Relaxed structures: Bi3SbTe6

One point defect at a time was put into Bi3SbTe6: Te vacancy (site 2 of 6); Sb-on-Te antisite (site 3 of 6); Bi vacancy (site 3 of 3). The perfect cell has 30 atoms. Its lattice was held, and the atoms relaxed.

Bi3SbTe6 (P1), relaxed in r2SCAN+D3(BJ):
30
Lattice="7.5641 -4.363 0.0037 -2.5168 4.363 10.4499 -7.5641 -8.726 -0.0037" pbc="T T T"
Bi -5.047 -8.73 1.968
Bi 2.517 -8.73 1.972
Bi 2.517 -4.367 1.972
Bi -1.259 -10.91 2.069
Bi -1.259 -6.547 2.069
Bi -1.259 -2.184 2.069
Te -6.288 -6.547 3.722
Te 1.276 -6.547 3.726
Te 1.276 -2.184 3.726
Te -2.534 -8.727 3.765
Te -2.534 -4.364 3.765
Te 5.03 -4.364 3.769
Te -7.499 -4.362 6.727
Te 0.065 -4.362 6.73
Te 0.065 0.001 6.73
Te -3.835 -6.542 6.751
Te -3.835 -2.179 6.751
Te 3.729 -2.179 6.755
Sb -5.059 -4.36 8.388
Sb 2.505 -4.36 8.392
Sb 2.505 0.003 8.392
Bi -1.244 -6.542 8.455
Bi -1.244 -2.179 8.455
Bi -1.244 2.184 8.455
Te -6.273 -6.544 10.403
Te -2.536 -4.362 10.438
Te -6.273 -2.181 10.403
Te 1.291 -2.181 10.407
Te -2.536 0.001 10.438
Te 5.028 0.001 10.442

Bi3SbTe6 (P1), relaxed in PBE+D3(BJ):
30
Lattice="7.5517 -4.3558 0.0035 -2.5128 4.3558 10.0908 -7.5517 -8.7117 -0.0035" pbc="T T T"
Bi -1.262 -10.892 2.044
Bi -5.032 -8.715 1.959
Bi 2.519 -8.715 1.963
Bi -1.262 -6.536 2.044
Bi 2.519 -4.359 1.963
Bi -1.262 -2.181 2.044
Te -6.276 -6.537 3.721
Te 1.275 -6.537 3.725
Te 1.275 -2.182 3.725
Te -2.532 -8.715 3.775
Te -2.532 -4.359 3.775
Te 5.02 -4.359 3.778
Te -3.827 -6.53 6.394
Te -7.49 -4.353 6.362
Te 0.061 -4.353 6.365
Te -3.827 -2.174 6.394
Te 3.725 -2.174 6.398
Te 0.061 0.003 6.365
Bi -1.246 -6.531 8.096
Sb -5.044 -4.354 8.063
Sb 2.507 -4.354 8.066
Bi -1.246 -2.176 8.096
Sb 2.507 0.002 8.066
Bi -1.246 2.18 8.096
Te -6.255 -6.533 10.041
Te -6.255 -2.177 10.041
Te 1.296 -2.177 10.044
Te -2.543 -4.355 10.077
Te -2.543 0 10.077
Te 5.009 0 10.081

A neutral Te vacancy (site 2 of 6) in Bi3SbTe6 (P1), 30-atom cell, relaxed in r2SCAN+D3(BJ):
29
Lattice="7.5641 -4.363 0.0037 -2.5168 4.363 10.4499 -7.5641 -8.726 -0.0037" pbc="T T T"
Te 0.02 -4.313 0.013
Bi 2.507 -8.716 1.932
Bi -1.19 -6.509 1.863
Bi -5.007 -8.775 1.991
Bi 2.523 -4.345 1.96
Bi -1.269 -10.909 2.097
Bi -1.241 -2.203 2.124
Te -2.537 -8.748 3.691
Te 1.244 -6.561 3.677
Te -6.28 -6.533 3.733
Te -2.493 -4.358 3.703
Te 5.029 -4.369 3.814
Te 1.295 -2.189 3.781
Te -3.805 -6.572 6.718
Te -7.479 -4.385 6.689
Te -3.819 -2.194 6.747
Te 0.059 -4.403 6.784
Te 3.785 -2.14 6.78
Te 0.036 0.065 6.819
Sb 2.47 0.003 8.273
Sb 2.452 -4.367 8.368
Sb -4.999 -4.347 8.404
Bi -1.175 -2.18 8.403
Bi -1.379 -6.956 8.575
Bi -1.395 2.654 8.645
Te -6.29 -6.52 10.433
Te -2.532 -4.438 10.42
Te -6.299 -2.214 10.354
Te 1.311 -2.186 10.421

A neutral Te vacancy (site 2 of 6) in Bi3SbTe6 (P1), 30-atom cell, relaxed in PBE+D3(BJ):
29
Lattice="7.5517 -4.3558 0.0035 -2.5128 4.3558 10.0908 -7.5517 -8.7117 -0.0035" pbc="T T T"
Te -0.01 -4.328 0
Bi -5.197 -8.756 1.857
Bi 2.526 -8.707 1.924
Bi -1.215 -10.963 2.024
Bi -1.259 -6.55 2.007
Bi 2.531 -4.344 1.984
Bi -1.179 -2.093 2.02
Te -2.58 -8.78 3.649
Te -6.257 -6.544 3.707
Te 1.271 -6.548 3.713
Te -2.496 -4.311 3.7
Te 5.041 -4.356 3.818
Te 1.272 -2.177 3.789
Te -3.795 -6.532 6.33
Te -7.506 -4.377 6.322
Te 0.021 -4.418 6.435
Te -3.814 -2.171 6.406
Te 3.741 -2.183 6.412
Te 0.065 0.107 6.497
Sb -5.043 -4.367 8.036
Sb 2.577 0.025 8.038
Bi -1.293 -6.68 8.148
Sb 2.497 -4.365 8.092
Bi -1.229 -2.166 8.125
Bi -1.32 2.383 8.249
Te -6.252 -6.533 10.044
Te -6.272 -2.217 10.028
Te -2.549 -4.393 10.055
Te 1.324 -2.152 10.059

A neutral Sb-on-Te antisite (site 3 of 6) in Bi3SbTe6 (P1), 30-atom cell, relaxed in r2SCAN+D3(BJ):
30
Lattice="7.5641 -4.363 0.0037 -2.5168 4.363 10.4499 -7.5641 -8.726 -0.0037" pbc="T T T"
Te -0.022 -8.736 0.034
Te -0.007 0.009 0.066
Bi -1.231 -10.895 2.029
Bi -5.07 -8.739 1.981
Bi 2.519 -8.716 2.01
Bi 2.532 -4.357 2.023
Bi -1.264 -2.179 2.045
Bi -1.268 -6.559 2.109
Te -2.523 -8.716 3.803
Te -6.293 -6.545 3.763
Te 1.277 -6.536 3.757
Te -2.532 -4.358 3.792
Te 5.037 -4.374 3.796
Te 1.259 -2.177 3.767
Sb 0.048 0.009 6.556
Te -3.83 -6.534 6.741
Te -7.48 -4.345 6.738
Te 3.725 -2.191 6.723
Te 0.068 -4.388 6.75
Te -3.843 -2.183 6.757
Sb 2.433 -0.006 8.237
Bi -1.206 -2.107 8.314
Bi -1.212 2.11 8.335
Sb -5.054 -4.376 8.43
Sb -5.051 0.001 8.446
Bi -1.266 -6.556 8.499
Te -6.286 -6.545 10.418
Te -6.267 -2.177 10.418
Te 1.286 -2.183 10.422
Te -2.529 0.003 10.438

A neutral Sb-on-Te antisite (site 3 of 6) in Bi3SbTe6 (P1), 30-atom cell, relaxed in PBE+D3(BJ):
30
Lattice="7.5517 -4.3558 0.0035 -2.5128 4.3558 10.0908 -7.5517 -8.7117 -0.0035" pbc="T T T"
Te -0.027 -8.711 0.021
Te -0.023 0.007 0.047
Bi -1.233 -10.881 2.012
Bi -5.055 -8.72 1.958
Bi 2.523 -8.702 1.987
Bi 2.53 -4.351 2.002
Bi -1.262 -2.176 2.03
Bi -1.268 -6.548 2.075
Te -2.529 -8.711 3.809
Te -6.28 -6.544 3.771
Te 1.276 -6.531 3.75
Te -2.53 -4.355 3.797
Te 5.035 -4.362 3.801
Te 1.258 -2.17 3.764
Sb 0.051 0.012 6.202
Te -3.818 -6.52 6.386
Te 0.064 -4.371 6.383
Te -7.482 -4.345 6.375
Te -3.835 -2.177 6.397
Te 3.724 -2.185 6.379
Sb 2.435 -0.003 7.933
Bi -1.214 -2.117 7.983
Bi -1.219 2.112 7.997
Bi -1.263 -6.545 8.133
Sb -5.04 -4.365 8.089
Sb -5.041 0 8.1
Te -6.263 -6.537 10.062
Te -6.251 -2.174 10.064
Te 1.288 -2.172 10.056
Te -2.532 0 10.086

A neutral Bi vacancy (site 3 of 3) in Bi3SbTe6 (P1), 30-atom cell, relaxed in r2SCAN+D3(BJ):
29
Lattice="7.5641 -4.363 0.0037 -2.5168 4.363 10.4499 -7.5641 -8.726 -0.0037" pbc="T T T"
Bi -4.921 -8.605 2.008
Bi 2.384 -8.626 2.048
Bi -1.272 -10.776 2.066
Bi 2.333 -4.362 2.122
Bi -1.277 -2.138 2.166
Te 1.019 -6.509 3.61
Te -2.486 -8.669 3.728
Te 5.053 -4.303 3.739
Te -6.295 -6.516 3.751
Te 1.256 -2.152 3.772
Te -2.658 -4.121 4.19
Te -3.675 -2.518 6.218
Te -3.771 -6.67 6.712
Te -7.495 -4.414 6.709
Te 3.725 -2.202 6.741
Te 0.074 -0.015 6.68
Te 0.159 -4.436 6.769
Sb -5.083 -4.555 8.235
Bi -1.283 -2.223 8.264
Sb 2.538 0.037 8.344
Bi -1.308 2.112 8.518
Sb 2.455 -4.146 8.562
Bi -1.086 -6.529 8.673
Te -6.218 -6.525 10.307
Te 1.265 -2.221 10.311
Te -2.458 -4.361 10.439
Te -6.169 -2.201 10.446
Te -2.51 -0.077 10.406
Te -2.548 4.283 10.444

A neutral Bi vacancy (site 3 of 3) in Bi3SbTe6 (P1), 30-atom cell, relaxed in PBE+D3(BJ):
29
Lattice="7.5517 -4.3558 0.0035 -2.5128 4.3558 10.0908 -7.5517 -8.7117 -0.0035" pbc="T T T"
Bi -4.914 -8.619 1.99
Bi 2.417 -8.649 2.01
Bi -1.254 -10.775 2.06
Bi 2.38 -4.377 2.089
Bi -1.267 -2.151 2.077
Te 1.009 -6.539 3.607
Te -2.437 -8.587 3.701
Te 5.039 -4.317 3.742
Te 1.269 -2.153 3.745
Te -6.265 -6.525 3.759
Te -2.682 -4.117 4.086
Te -3.798 -2.409 6.047
Te 0.069 -0.014 6.334
Te -3.742 -6.635 6.384
Te -7.5 -4.417 6.38
Te 0.119 -4.406 6.383
Te 3.75 -2.168 6.356
Sb -5.068 -4.508 7.988
Bi -1.3 -2.201 7.972
Sb 2.545 0.032 8.029
Sb 2.489 -4.178 8.139
Bi -1.3 2.106 8.173
Bi -1.101 -6.501 8.282
Te -6.228 -6.567 10.006
Te 1.288 -2.234 9.958
Te -2.504 -4.34 10.066
Te -6.111 -2.2 10.069
Te -2.557 -0.103 10.076
Te -2.539 4.299 10.082
